Relaxed structures: IrInO4

Films of IrInO4 with (110) faces were cut to different thicknesses. Each has the bulk's composition, and bare surfaces. Indices refer to the conventional cell of the ordered crystal (I41md). On the tetragonal axes of the simpler crystal in which In and Ir aren't told apart, (110) is of the type {100}. The in-plane lattice was held at the bulk's, and all atoms relaxed.

IrInO4 (I41md), relaxed in r2SCAN (VASP):
{"group": "I4_1md", "cell": {"a": 6.588, "c": 6.546}, "sites": [["In", "4a", 0, 0, 0.7499], ["Ir", "4a", 0, 0, 0.2408], ["O", "8b", 0, 0.1883, 0.0146], ["O", "8b", 0, 0.2005, 0.4801]]}

IrInO4 (I41md), relaxed in PBEsol (VASP):
{"group": "I4_1md", "cell": {"a": 6.565, "c": 6.541}, "sites": [["In", "4a", 0, 0, 0.7497], ["Ir", "4a", 0, 0, 0.2413], ["O", "8b", 0, 0.1877, 0.0154], ["O", "8b", 0, 0.1998, 0.4791]]}

The (110) surface of IrInO4 (I41md), 4.6 Å film, relaxed in r2SCAN (VASP):
12
Lattice="5.6931 -0.0073 0 -1.9228 5.3586 0 0 0 17.1759" pbc="T T F"
O 2.479 1.966 6.403
O -1.221 5.15 6.456
In 2.998 3.839 7.259
Ir 1.097 1.299 7.535
O 1.078 3.2 8.103
O 4.955 0.707 8.219
O 2.109 0.71 8.957
O 3.925 3.196 9.073
Ir 3.944 1.295 9.641
In 0.152 3.843 9.917
O 1.625 5.146 10.72
O -0.368 1.97 10.773

The (110) surface of IrInO4 (I41md), 4.6 Å film, relaxed in PBEsol (VASP):
12
Lattice="5.6783 -0.0001 0 -1.911 5.347 0 0 0 17.1759" pbc="T T F"
O 2.423 1.961 6.371
O -1.21 5.141 6.449
In 3.001 3.828 7.247
Ir 1.089 1.298 7.535
O 1.103 3.186 8.125
O 4.97 0.734 8.219
O 2.131 0.734 8.957
O 3.942 3.186 9.051
Ir 3.928 1.298 9.641
In 0.162 3.828 9.929
O 1.63 5.14 10.727
O -0.416 1.962 10.805

The (110) surface of IrInO4 (I41md), 7.0 Å film, relaxed in r2SCAN (VASP):
18
Lattice="5.6931 -0.0073 0 -1.9228 5.3586 0 0 0 19.4969" pbc="T T F"
O -1.309 5.31 6.399
O 2.464 2.051 6.463
In 2.86 3.999 7.239
Ir 1.042 1.353 7.549
O 0.918 3.238 8.006
O 4.98 0.61 8.377
O 2.105 0.664 8.932
O 3.87 3.135 8.867
Ir 3.828 1.39 9.748
In -0.073 3.94 9.748
O -0.236 2.024 10.63
O 1.802 4.881 10.564
O 2.707 2.212 11.12
O -1.068 4.636 11.491
Ir 2.808 4.112 11.947
In 0.918 1.363 12.258
O 4.91 0.328 13.034
O 1.633 3.238 13.098

The (110) surface of IrInO4 (I41md), 7.0 Å film, relaxed in PBEsol (VASP):
18
Lattice="5.6783 -0.0001 0 -1.911 5.347 0 0 0 19.4969" pbc="T T F"
O 2.369 2.024 6.416
O -1.289 5.235 6.423
In 2.853 3.97 7.216
Ir 1.021 1.334 7.557
O 0.976 3.231 8.066
O 4.985 0.653 8.37
O 2.144 0.7 8.927
O 3.884 3.136 8.853
Ir 3.837 1.417 9.748
In -0.048 3.962 9.748
O -0.238 2.04 10.643
O 1.821 4.928 10.57
O 2.732 2.24 11.127
O -1.081 4.68 11.431
Ir 2.797 4.084 11.94
In 0.895 1.349 12.281
O 4.903 0.239 13.081
O 1.569 3.221 13.074

The (110) surface of IrInO4 (I41md), 9.3 Å film, relaxed in r2SCAN (VASP):
24
Lattice="5.6931 -0.0073 0 -1.9228 5.3586 0 0 0 21.8178" pbc="T T F"
O 2.484 1.986 6.439
O -1.279 5.262 6.403
In 2.919 3.935 7.229
Ir 1.073 1.316 7.548
O 0.974 3.214 7.976
O 5.009 0.592 8.375
O 3.957 3.096 8.839
O 2.146 0.687 8.939
Ir 3.874 1.361 9.726
In 0.053 3.927 9.752
O -0.222 2.045 10.611
O 1.785 4.901 10.659
O 2.746 2.221 11.159
O -1.184 4.725 11.207
In 1.014 1.248 12.066
Ir 2.913 4.04 12.092
O 1.185 3.367 12.879
O 4.919 0.417 12.979
O 4.047 3.272 13.443
O 1.935 0.534 13.842
Ir 0.112 3.995 14.269
In 3.88 1.255 14.589
O -0.318 2.583 15.415
O 1.523 4.665 15.378

The (110) surface of IrInO4 (I41md), 9.3 Å film, relaxed in PBEsol (VASP):
24
Lattice="5.6783 -0.0001 0 -1.911 5.347 0 0 0 21.8178" pbc="T T F"
O 2.42 1.945 6.42
O -1.276 5.213 6.422
In 2.915 3.897 7.21
Ir 1.052 1.296 7.564
O 1.006 3.2 8.011
O 5.015 0.617 8.398
O 3.974 3.098 8.829
O 2.167 0.716 8.961
Ir 3.868 1.385 9.728
In 0.081 3.93 9.757
O -0.247 2.064 10.644
O 1.78 4.933 10.679
O 2.735 2.26 11.139
O -1.203 4.738 11.174
In 1.036 1.257 12.061
Ir 2.912 4.059 12.089
O 1.212 3.389 12.857
O 4.93 0.425 12.989
O 4.06 3.291 13.419
O 1.961 0.527 13.807
Ir 0.096 3.97 14.254
In 3.87 1.224 14.608
O -0.321 2.539 15.396
O 1.465 4.619 15.397
